Relaxed structures: Hf3VCN3

One point defect at a time was put into Hf3VCN3: N vacancy (next to 4 Hf and 2 V); V vacancy; V-on-Hf antisite (next to 1 C and 5 N). The perfect cell has 32 atoms. Its lattice was held, and the atoms relaxed.

Hf3VCN3 (Amm2), spin-polarized, relaxed in r2SCAN:
{"group": "Amm2", "cell": {"a": 3.176, "b": 9.004, "c": 6.32}, "sites": [["C", "2b", 0.5, 0, 0.7462], ["Hf", "2a", 0, 0, 0.9949], ["Hf", "4e", 0.5, 0.2494, 0.7491], ["N", "2b", 0.5, 0, 0.2505], ["N", "4d", 0, 0.2499, 0.4998], ["V", "2a", 0, 0, 0.5107]]}

Hf3VCN3 (Amm2), spin-polarized, relaxed in PBEsol:
{"group": "Amm2", "cell": {"a": 3.143, "b": 8.891, "c": 6.259}, "sites": [["C", "2a", 0, 0, 0.7382], ["Hf", "2b", 0.5, 0, 0.9924], ["Hf", "4d", 0, 0.2491, 0.2486], ["N", "2a", 0, 0, 0.2557], ["N", "4e", 0.5, 0.2472, 0.4993], ["V", "2b", 0.5, 0, 0.5178]]}

A neutral N vacancy (next to 4 Hf and 2 V) in Hf3VCN3 (Amm2), 32-atom cell, spin-polarized, relaxed in r2SCAN:
{"group": "Amm2", "cell": {"a": 9.004, "b": 6.352, "c": 12.64}, "sites": [["C", "2a", 0, 0, 0.379], ["C", "2a", 0, 0, 0.8778], ["C", "2b", 0.5, 0, 0.1262], ["C", "2b", 0.5, 0, 0.6285], ["Hf", "4c", 0.2484, 0, 0.3763], ["Hf", "4c", 0.2487, 0, 0.1252], ["Hf", "4c", 0.2492, 0, 0.875], ["Hf", "4c", 0.2569, 0, 0.6266], ["Hf", "4d", 0, 0.2455, 0.2538], ["Hf", "4e", 0.5, 0.2481, 0.0013], ["N", "2a", 0, 0, 0.1238], ["N", "2b", 0.5, 0, 0.3745], ["N", "2b", 0.5, 0, 0.8745], ["N", "8f", 0.2506, 0.2497, 0.0003], ["N", "8f", 0.2517, 0.2482, 0.2504], ["V", "4d", 0, 0.2401, 0.9929], ["V", "4e", 0.5, 0.2472, 0.2445]]}

A neutral N vacancy (next to 4 Hf and 2 V) in Hf3VCN3 (Amm2), 32-atom cell, spin-polarized, relaxed in PBEsol:
{"group": "Amm2", "cell": {"a": 8.891, "b": 6.287, "c": 12.518}, "sites": [["C", "2a", 0, 0, 0.3836], ["C", "2a", 0, 0, 0.8793], ["C", "2b", 0.5, 0, 0.1288], ["C", "2b", 0.5, 0, 0.6332], ["Hf", "4c", 0.2481, 0, 0.125], ["Hf", "4c", 0.2504, 0, 0.376], ["Hf", "4c", 0.2518, 0, 0.8749], ["Hf", "4c", 0.2565, 0, 0.6274], ["Hf", "4d", 0, 0.246, 0.2547], ["Hf", "4e", 0.5, 0.248, 0.0026], ["N", "2a", 0, 0, 0.1207], ["N", "2b", 0.5, 0, 0.3726], ["N", "2b", 0.5, 0, 0.872], ["N", "8f", 0.2465, 0.2488, 0.5006], ["N", "8f", 0.2544, 0.2479, 0.2505], ["V", "4d", 0, 0.2324, 0.99], ["V", "4e", 0.5, 0.2367, 0.2409]]}

A neutral V vacancy in Hf3VCN3 (Amm2), 32-atom cell, spin-polarized, relaxed in r2SCAN:
{"group": "Amm2", "cell": {"a": 9.004, "b": 6.352, "c": 12.64}, "sites": [["C", "4d", 0, 0.2366, 0.1263], ["C", "4e", 0.5, 0.2483, 0.3772], ["Hf", "2a", 0, 0, 0.5103], ["Hf", "2a", 0, 0, 0.9939], ["Hf", "2b", 0.5, 0, 0.2519], ["Hf", "2b", 0.5, 0, 0.7529], ["Hf", "8f", 0.2439, 0.2495, 0.8737], ["Hf", "8f", 0.2454, 0.2494, 0.627], ["N", "4c", 0.2487, 0, 0.2497], ["N", "4c", 0.2491, 0, 0.9995], ["N", "4c", 0.2499, 0, 0.5003], ["N", "4c", 0.2585, 0, 0.7502], ["N", "4d", 0, 0.2373, 0.3812], ["N", "4e", 0.5, 0.249, 0.6243], ["V", "2a", 0, 0, 0.2385], ["V", "2b", 0.5, 0, 0.4959], ["V", "2b", 0.5, 0, 0.9957]]}

A neutral V vacancy in Hf3VCN3 (Amm2), 32-atom cell, spin-polarized, relaxed in PBEsol (doubtful):
{"group": "Amm2", "cell": {"a": 8.891, "b": 6.287, "c": 12.518}, "sites": [["C", "4d", 0, 0.2344, 0.129], ["C", "4e", 0.5, 0.2499, 0.8811], ["Hf", "2a", 0, 0, 0.5111], ["Hf", "2a", 0, 0, 0.9934], ["Hf", "2b", 0.5, 0, 0.2541], ["Hf", "2b", 0.5, 0, 0.7536], ["Hf", "8f", 0.2436, 0.2491, 0.874], ["Hf", "8f", 0.2486, 0.2494, 0.6265], ["N", "4c", 0.246, 0, 0.2496], ["N", "4c", 0.2527, 0, 0.9996], ["N", "4c", 0.2534, 0, 0.5002], ["N", "4c", 0.2567, 0, 0.7499], ["N", "4d", 0, 0.2364, 0.3797], ["N", "4e", 0.5, 0.2491, 0.6224], ["V", "2a", 0, 0, 0.2361], ["V", "2b", 0.5, 0, 0.4954], ["V", "2b", 0.5, 0, 0.9905]]}

A neutral V-on-Hf antisite (next to 1 C and 5 N) in Hf3VCN3 (Amm2), 32-atom cell, spin-polarized, relaxed in r2SCAN:
32
Lattice="6.3518 0 0 3.1759 0 -6.3198 0 9.004 0" pbc="T T T"
V 6.417 4.471 -6.302
V 9.463 4.471 -6.302
Hf 3.197 8.966 -6.3
Hf 6.33 8.966 -6.3
Hf 4.764 2.271 -4.751
C 4.764 4.532 -4.828
C 7.94 4.504 -4.779
N 4.764 0.016 -4.704
Hf 7.94 2.261 -4.745
V 4.764 6.744 -4.709
Hf 7.94 6.751 -4.749
N 7.94 9.003 -4.706
N 3.175 2.265 -3.164
N 6.353 2.265 -3.164
Hf 3.194 4.547 -3.23
Hf 6.333 4.547 -3.23
N 3.161 6.768 -3.151
N 6.367 6.768 -3.151
V 3.108 9.003 -3.08
V 6.42 9.003 -3.08
Hf 4.764 6.796 -1.657
C 4.764 0.007 -1.596
Hf 4.764 2.234 -1.589
Hf 1.588 2.253 -1.582
N 1.588 4.489 -1.587
N 4.764 4.52 -1.611
C 1.588 8.986 -1.566
Hf 1.588 6.712 -1.496
N 3.178 2.238 -0.002
N 6.349 2.238 -0.002
N 3.192 6.739 -0.002
N 6.336 6.739 -0.002

A neutral V-on-Hf antisite (next to 1 C and 5 N) in Hf3VCN3 (Amm2), 32-atom cell, spin-polarized, relaxed in PBEsol:
32
Lattice="6.2869 0 0 3.1435 0 -6.2588 0 8.8907 0" pbc="T T T"
N 3.146 2.243 -6.254
N 6.284 2.243 -6.254
N 3.162 6.624 -6.254
N 6.268 6.624 -6.254
V 3.232 4.531 -6.141
V 6.199 4.531 -6.141
C 7.859 4.462 -4.805
V 4.715 6.509 -4.783
Hf 4.715 2.213 -4.689
Hf 7.859 2.219 -4.701
C 4.715 4.451 -4.736
Hf 7.859 6.679 -4.703
N 7.859 0.004 -4.643
N 4.715 8.856 -4.647
Hf 3.155 4.479 -3.182
Hf 6.275 4.479 -3.182
N 3.174 6.71 -3.18
N 6.257 6.71 -3.18
N 3.141 2.213 -3.128
N 6.289 2.213 -3.128
V 3.1 8.876 -3.022
V 6.331 8.876 -3.022
Hf 4.715 6.693 -1.651
C 4.715 0.006 -1.619
Hf 1.572 2.224 -1.556
Hf 4.715 2.223 -1.57
C 1.572 8.881 -1.617
N 1.572 4.452 -1.526
N 4.715 4.461 -1.536
Hf 1.572 6.657 -1.536
Hf 0.018 8.845 -0.009
Hf 3.126 8.845 -0.009
